Nb2Ru3Al (Cmmm)

The starting structure is a calculated one from the Alexandria database (agm005774883).

How was it computed?
r2SCAN: meta-GGA DFT (our DFT code), gave the structure
HSE06: hybrid DFT (our DFT code), relaxed for itself

Computing times, on virtual CPUs of a shared AMD EPYC server
Method | k-points | One run
r2SCAN (our DFT code) | 9×9×13 | 83 s on 1 CPU
OFR2 (VASP) | 9×9×13 | not given
r2SCAN+SOC (our DFT code) | 9×9×13 | 78 s on 2 CPUs
HSE06 (our DFT code) | 7×7×11 | 38 s on 6 CPUs
One run is the wall time to compute the 6-atom cell from scratch, at fixed geometry with those k-points, plus any analysis of its bands, orbitals and charges, which differs between methods.

The plasma energy is the unscreened one, from the bands' slopes on the Fermi surface, which was sampled on a fine grid of its own, and not on the k-mesh. It is not the plasmon's energy, which is shifted by transitions between bands. Among metals that have been measured, Drude fits to optical data mostly come within 10% of such values for simple and noble metals. They are up to about 40% lower for transition metals and their compounds, and lower still for strongly correlated ones. The mean over directions is a root mean square. The product ρλ of resistivity and mean free path follows from the Fermi surface alone, which was sampled on a fine grid of its own, and not on the k-mesh. It assumes one mean free path λ for all electrons, and gives neither ρ nor λ by itself. The smaller it is, the less resistivity a thin film's or wire's surfaces add. As a guide to real films it is rough: among metals that have been measured, fits to resistivity against thickness match it for some, and are larger for most, at times tenfold. The mean over directions is a harmonic one. HSE06 tends to make a metal's bands too wide and its moments too large, so a GGA is often nearer to measurement.

Where are the atoms?
The crystal is orthorhombic (Cmmm). Its primitive cell in POSCAR format:
Nb2Ru3Al
1.0
2.1832 -6.6004 0
2.1832 6.6004 0
0 0 3.1127
Al Nb Ru
1 2 3
Direct
0 0 0
0.6636 0.3364 0
0.3364 0.6636 0
0.5 0.5 0.5
0.8363 0.1637 0.5
0.1637 0.8363 0.5

What does the calculation predict?
Method | Formation energy (eV/atom) | Volume per atom (Å³) | Drude plasma energy (mean over directions), in eV | Resistivity times mean free path, ρλ (mean over directions), in 10⁻¹⁶ Ω m²
r2SCAN | −0.521 | 14.95 | 3.75 | 15.3
HSE06 | −0.663 | 14.74 | n/a | n/a

It has no band gap in r2SCAN, and the states at the Fermi level are mainly Nb d and Ru d. It has none in HSE06 either.

What is known of its stability?
At 0 K, the machine-learned potential SevenNet-l3i5 finds no imaginary vibration in a supercell of 12 atoms.